Computed properties of Ta2Ti2CN3 (Pmm2)

This crystal was derived from Hf2Ti2CN3 (Pmm2; itself made from HfN by substitution) by replacing Hf by Ta.

PBE: plane-wave DFT (GPAW), gave the structure
PET-MAD-S 1.6: machine-learned potential, relaxed for itself

Computing times, on virtual CPUs of a shared server
Method | k-points | One run
PBE (GPAW) | 13×9×6 | 3.3 min on 8 CPUs
rSCAN (VASP) | 13×9×6 | not given
PET-MAD-S 1.6 | n/a | under 1 s on 1 CPU
One run is the wall time to compute the 8-atom cell from scratch, at fixed geometry with those k-points, plus any analysis of its bands, orbitals and charges, which differs between methods.

The density of states is a broadened average over interpolated bands, and can be 20% or more from the value at the Fermi level itself. The formation energy's elemental references include diamond-cubic C.

Method | Formation energy (eV/atom) | Volume per atom (Å³) | Bulk modulus (GPa) | Density of states at E_F (states/eV per atom)
PBE | −1.222 | 10.37 | n/a | 0.40
PET-MAD-S 1.6 | −1.432 | 10.25 | 273 | n/a

It has no band gap in PBE, and the states at the Fermi level are mainly Ti d and Ta d.

At 0 K, PET-MAD-S 1.6 finds it unstable, with imaginary vibration in a supercell of 32 atoms (down to 88i cm⁻¹).

The crystal is orthorhombic, Pmm2 (No. 25), with a = 3.080 Å, b = 4.360 Å, c = 6.175 Å. Its sites are C 1b (0, 1/2, 0.494); N 1b (0, 1/2, 0.003), 1c (1/2, 0, 0.757), 1c (1/2, 0, 0.244); Ti 1a (0, 0, 0.011), 1d (1/2, 1/2, 0.254); Ta 1d (1/2, 1/2, 0.746), 1a (0, 0, 0.493).